Monoclinic InGa4PSb4 from first principles

The starting structure is that of GaSb (F-43m), with 1/5 of the Ga replaced by In and 1/5 of the Sb replaced by P in one ordered arrangement.

Method
PBEsol: plane-wave DFT (VASP), gave the structure
SevenNet-0: machine-learned potential, relaxed for itself

Computing times, on virtual CPUs of a shared server
Method | k-points | One run
PBEsol (VASP) | 5×4×5 | 7.3 min on 1 CPU
SevenNet-0 | n/a | under 1 s on 1 CPU
One run is the wall time to compute the 10-atom cell from scratch, at fixed geometry with those k-points, plus any analysis of its bands, orbitals and charges, which differs between methods.

The formation energy's elemental references include orthorhombic P.

Structure
data_InGa4PSb4
_symmetry_space_group_name_H-M 'Cm'
_symmetry_Int_Tables_number 8
_cell_length_a 22.29
_cell_length_b 4.288
_cell_length_c 6.037
_cell_angle_alpha 90
_cell_angle_beta 105.51
_cell_angle_gamma 90
loop_
_atom_site_label
_atom_site_fract_x
_atom_site_fract_y
_atom_site_fract_z
P1 0.1062 0 0.3644
Ga1 0.3964 0 0.4044
Ga2 0.7977 0 0.8083
Ga3 0.1924 0 0.2051
Ga4 0.6036 0 0.5665
In1 0.0103 0 0.0199
Sb1 0.5037 0 0.723
Sb2 0.8987 0 0.1545
Sb3 0.2954 0 0.5523
Sb4 0.6956 0 0.9516

In has 1 P at 2.55 and 3 Sb at 2.77 to 2.82 Å.

Properties
Property | PBEsol | SevenNet-0
Formation energy (eV/atom) | −0.121 | −0.150
Volume per atom (Å³) | 27.80 | 29.19
Bulk modulus (GPa) | 54 | 43
Highest TO phonon at Γ (cm⁻¹) | 331 | 298

It has no band gap in PBEsol.

Stability
At 0 K, PBEsol finds no imaginary vibration at the zone centre.